Computed properties of CaIn2S4 (Cccm)

CaIn2S4 was modelled from CaGa2S4 (Cccm) by replacing Ga by In.

We optimised the atoms and lattice with plane-wave r2SCAN in our DFT code, keeping the symmetry. We then ran the hybrid HSE06 (VASP) on the result.

Computing times, on virtual CPUs of a shared AMD EPYC server
Method | k-points | One run
r2SCAN (our DFT code) | 5×5×3 | 67 s on 1 CPU
r2SCAN+D3(BJ)-ATM (our DFT code) | 5×5×3 | 38 s on 1 CPU
LMBJ (VASP) | 5×5×3 | not given
HSE06 (VASP) | 3×3×2 | not given
DD-RSH-CAM (our DFT code) | 3×3×2 | 72 s on 2 CPUs
One run is the wall time to compute the 14-atom cell from scratch, at fixed geometry with those k-points, plus any analysis of its bands, orbitals and charges, which differs between methods. One run of DD-RSH-CAM (our DFT code) leaves out the run for its permittivity.

The formation energy's elemental references include the S8 molecule. For the thermal conductivity, force constants were fitted to randomly displaced supercells, with k-meshes of their own, for the phonons' Boltzmann equation with three-phonon, four-phonon and isotope scattering. The crystal is perfect, ordered and at its 0 K volume, and conduction and scattering by electrons are left out. With r2SCAN or PBEsol, half of about 90 measured crystals came within a fifth and nine in ten within a factor of 2, not counting the softest and most anharmonic, for which no value is given. Heat that tunnels between modes is added, by Wigner's formula. Where vibrations are sensitive to thermal motion, as here, PBEsol has typically come out a sixth too low. A learned potential lacks long-range dipole forces, and is typically 10 to 25% from DFT.

The crystal is orthorhombic, Cccm (No. 66), with a = 6.544 Å, b = 10.209 Å, c = 10.258 Å. Its sites are S 8k (1/4, 1/4, 0.3182), 8l (0.212, 0.0708, 0); Ca 4a (0, 0, 1/4); In 8l (0.004, 0.7186, 0).

Method | Band gap (eV) | Formation energy (eV/atom) | Volume per atom (Å³) | Mean lattice thermal conductivity at 300 K (W/(m K))
r2SCAN | 2.61 | −1.232 | 24.48 | 1.58
HSE06 | 3.15 | n/a | n/a | n/a

In r2SCAN the gap is indirect; the valence edge is mainly S p; the conduction edge is mainly In s, S p and S s. The machine-learned potential PET-OMat-S disagrees on the mean lattice thermal conductivity at 300 K, giving 1.13 W/(m K).

At 0 K, r2SCAN finds no imaginary vibration at the zone centre.